Relaxed structures: CoNi3Si8

Biaxial strain was applied to CoNi3Si8 in the (0001) plane. Positive strain is tensile. Indices refer to the conventional cell of the ordered crystal (R-3m). On the cubic axes of the simpler crystal in which Co and Ni aren't told apart, (0001) is of the type {111}. The atoms and the rest of the lattice relaxed, so that the only stress is the imposed one.

CoNi3Si8 (R-3m), -0.5% biaxial strain in the (0001) plane, relaxed in PBE (VASP):
{"group": "R-3m", "cell": {"a": 3.806, "c": 37.612}, "sites": [["Co", "3b", 0, 0, 0.5], ["Ni", "3a", 0, 0, 0], ["Ni", "6c", 0, 0, 0.2501], ["Si", "6c", 0, 0, 0.063], ["Si", "6c", 0, 0, 0.1864], ["Si", "6c", 0, 0, 0.3122], ["Si", "6c", 0, 0, 0.4392]]}

CoNi3Si8 (R-3m), +0.5% biaxial strain in the (0001) plane, relaxed in PBE (VASP):
{"group": "R-3m", "cell": {"a": 3.844, "c": 37.364}, "sites": [["Co", "3b", 0, 0, 0.5], ["Ni", "3a", 0, 0, 0], ["Ni", "6c", 0, 0, 0.2501], ["Si", "6c", 0, 0, 0.0633], ["Si", "6c", 0, 0, 0.1861], ["Si", "6c", 0, 0, 0.3126], ["Si", "6c", 0, 0, 0.4388]]}

CoNi3Si8 (R-3m), +1% biaxial strain in the (0001) plane, relaxed in PBE (VASP):
{"group": "R-3m", "cell": {"a": 3.863, "c": 37.252}, "sites": [["Co", "3b", 0, 0, 0.5], ["Ni", "3a", 0, 0, 0], ["Ni", "6c", 0, 0, 0.2501], ["Si", "6c", 0, 0, 0.0635], ["Si", "6c", 0, 0, 0.1859], ["Si", "6c", 0, 0, 0.3128], ["Si", "6c", 0, 0, 0.4387]]}

CoNi3Si8 (R-3m), +1% biaxial strain in the (0001) plane, other dimensions held, relaxed in PBE (VASP):
{"group": "R-3m", "cell": {"a": 3.863, "c": 37.487}, "sites": [["Co", "3b", 0, 0, 0.5], ["Ni", "3a", 0, 0, 0], ["Ni", "6c", 0, 0, 0.2501], ["Si", "6c", 0, 0, 0.0634], ["Si", "6c", 0, 0, 0.186], ["Si", "6c", 0, 0, 0.3126], ["Si", "6c", 0, 0, 0.4388]]}
